Sc2CSe (P63/mmc)

This crystal was derived from Y2CSe (P63/mmc) by replacing Y by Sc.

How was it computed?
Structure relaxed by r2SCAN in our DFT code. Relaxed separately: PBEsol (our DFT code), the machine-learned potential PET-OMAD-S and mBEEF (VASP).

Computing times, on virtual CPUs of a shared AMD EPYC server
Method | k-points | One run
r2SCAN (our DFT code) | 12×12×3 | 31 s on 1 CPU
r2SCAN (VASP) | 12×12×3 | not given
PBEsol (our DFT code) | 12×12×3 | 17 s on 1 CPU
r2SCAN+D3(BJ)-ATM+SOC (our DFT code) | 12×12×3 | 52 s on 1 CPU
mBEEF (VASP) | 12×12×3 | not given
HSE06 (our DFT code) | 11×11×3 | 32 s on 6 CPUs
HSE12s (our DFT code) | 11×11×3 | 32 s on 6 CPUs
PET-OMAD-S | n/a | under 1 s on 1 CPU
One run is the wall time to compute the 8-atom cell from scratch, at fixed geometry with those k-points, plus any analysis of its bands, orbitals and charges, which differs between methods.

The formation energy's elemental references include diamond-cubic C. mBEEF is a meta-GGA that was fitted to molecules, solids and adsorption together. The density of states is a broadened average over interpolated bands, and can be 20% or more from the value at the Fermi level itself.

Where are the atoms?
data_Sc2CSe
_symmetry_space_group_name_H-M 'P63/mmc'
_symmetry_Int_Tables_number 194
_cell_length_a 3.508
_cell_length_b 3.508
_cell_length_c 12.291
_cell_angle_alpha 90
_cell_angle_beta 90
_cell_angle_gamma 120
loop_
_atom_site_label
_atom_site_fract_x
_atom_site_fract_y
_atom_site_fract_z
C1 0 0 0
Se1 0.3333 0.6667 0.25
Sc1 0.6667 0.3333 0.0982

What does the calculation predict?
Property | Method and value
Formation energy (eV/atom) | r2SCAN gives −1.434, PBEsol gives −1.246, PET-OMAD-S gives −1.250, mBEEF gives −1.312
Volume per atom (Å³) | r2SCAN gives 16.37, PBEsol gives 15.86, PET-OMAD-S gives 15.86, mBEEF gives 16.53
Bulk modulus (GPa) | PBEsol gives 125, PET-OMAD-S gives 114
Density of states at E_F (states/eV per atom) | r2SCAN gives 0.06, PBEsol gives 0.11, mBEEF gives 0.04
Shear modulus (GPa) | PBEsol gives 88, PET-OMAD-S gives 84
Debye temperature from elasticity (K) | PBEsol gives 566, PET-OMAD-S gives 553
Highest phonon at Γ (cm⁻¹) | PBEsol gives 569, PET-OMAD-S gives 548

It has no band gap in r2SCAN, and the states at the Fermi level are mainly Sc d.

What is known of its stability?
At 0 K, PBEsol finds no imaginary vibration in a supercell of 256 atoms.